Relaxed structures: AlPb2TaO6

The amount of F in AlPb2TaO6 was varied, by putting it in place of one O atom (site 4 of 5) in cells of 20 and 10 atoms. In each cell the atoms and the lattice relaxed.

F substituting for O (site 4 of 5) in AlPb2TaO6 (Pmm2), 8.33% F, spin-polarized, relaxed in r2SCAN (VASP):
{"group": "Amm2", "cell": {"a": 7.774, "b": 8.083, "c": 7.91}, "sites": [["Al", "4d", 0, 0.2497, 0.769], ["F", "2b", 0.5, 0, 0.7691], ["O", "2a", 0, 0, 0.2689], ["O", "2a", 0, 0, 0.769], ["O", "2b", 0.5, 0, 0.2691], ["O", "4d", 0, 0.25, 0.519], ["O", "4e", 0.5, 0.25, 0.019], ["O", "8f", 0.2458, 0.2456, 0.769], ["Pb", "4c", 0.214, 0, 0.017], ["Pb", "4c", 0.214, 0, 0.5211], ["Ta", "4e", 0.5, 0.2369, 0.269]]}

F substituting for O (site 4 of 5) in AlPb2TaO6 (Pmm2), 8.33% F, spin-polarized, relaxed in PBE (VASP):
{"group": "Amm2", "cell": {"a": 7.839, "b": 8.166, "c": 7.979}, "sites": [["Al", "4d", 0, 0.2495, 0.769], ["F", "2b", 0.5, 0, 0.7689], ["O", "2a", 0, 0, 0.269], ["O", "2a", 0, 0, 0.7689], ["O", "2b", 0.5, 0, 0.269], ["O", "4d", 0, 0.25, 0.019], ["O", "4e", 0.5, 0.25, 0.019], ["O", "8f", 0.2467, 0.2461, 0.7689], ["Pb", "4c", 0.2133, 0, 0.5209], ["Pb", "4c", 0.2133, 0, 0.0174], ["Ta", "4e", 0.5, 0.2364, 0.2691]]}

F substituting for O (site 4 of 5) in AlPb2TaO6 (Pmm2), 16.7% F, relaxed in r2SCAN (VASP):
10
Lattice="-4.1201 0 0 0 -3.9624 0 0 0 7.737" pbc="T T T"
Al -2.06 -2.132 0
O 0 -2.132 0
O -2.06 -0.151 0
Pb 0 -0.151 1.629
O -2.06 -2.132 1.901
Ta -2.06 -2.132 3.869
F 0 -2.132 3.869
O -2.06 -0.151 3.869
O -2.06 -2.132 5.836
Pb 0 -0.151 6.108

F substituting for O (site 4 of 5) in AlPb2TaO6 (Pmm2), 16.7% F, relaxed in PBE (VASP):
10
Lattice="-4.1699 0 0 0 -3.9924 0 0 0 7.8048" pbc="T T T"
Al -2.085 -2.148 0
O 0 -2.148 0
O -2.085 -0.152 0
Pb 0 -0.152 1.64
O -2.085 -2.148 1.926
Ta -2.085 -2.148 3.902
F 0 -2.148 3.902
O -2.085 -0.152 3.902
O -2.085 -2.148 5.878
Pb 0 -0.152 6.165
